Crystal record: In6P2As2BiSb (C2)

In6P2As2BiSb was built from In3PAsSb (Imm2; itself made from InAs by substitution) by replacing 50% of the Sb by Bi in an ordered pattern.

Method
PBEsol: plane-wave DFT (VASP), gave the structure
mBJ: DFT with a model potential (VASP), at the PBEsol geometry
SevenNet-0: machine-learned potential, relaxed for itself

Computing times, on virtual CPUs of a shared server
Method | k-points | One run
PBEsol (VASP) | 4×4×4 | 3.6 min on 2 CPUs
mBJ (VASP) | 4×4×4 | 4 min on 4 CPUs
HSE06 (VASP) | 2×2×2 | 4.7 min on 6 CPUs
SevenNet-0 | n/a | under 1 s on 1 CPU
One run is the wall time to compute the 12-atom cell from scratch, at fixed geometry with those k-points, plus any analysis of its bands, orbitals and charges, which differs between methods.

Spin-orbit coupling is left out of the properties listed below, though the crystal holds Bi. The formation energy's elemental references include orthorhombic P.

Structure
The crystal is monoclinic (C2). Its primitive cell in POSCAR format:
In6P2As2BiSb
1.0
-4.3761 4.3755 0
4.3771 4.3765 0
-2.1881 2.1877 -9.3095
P As In Bi Sb
2 2 6 1 1
Direct
0.9957 0 0.0087
0.4946 0.5 0.0107
0.8405 0.5 0.3191
0.3395 0 0.321
0.1702 0.2477 0.1593
0.6704 0.7523 0.1593
0.506 0.2546 0.481
0.013 0.7454 0.481
0.8228 0.2538 0.8597
0.3175 0.7462 0.8597
0.6651 0 0.6698
0.1647 0.5 0.6707

Properties
Property | PBEsol | mBJ | SevenNet-0
Band gap (eV) | 0.00 | 0.16 | n/a
Formation energy (eV/atom) | −0.094 | n/a | −0.132
Volume per atom (Å³) | 29.72 | n/a | 31.12
Bulk modulus (GPa) | n/a | n/a | 41

It has no band gap in PBEsol.

Stability
At 0 K, SevenNet-0 finds no imaginary vibration in a supercell of 48 atoms.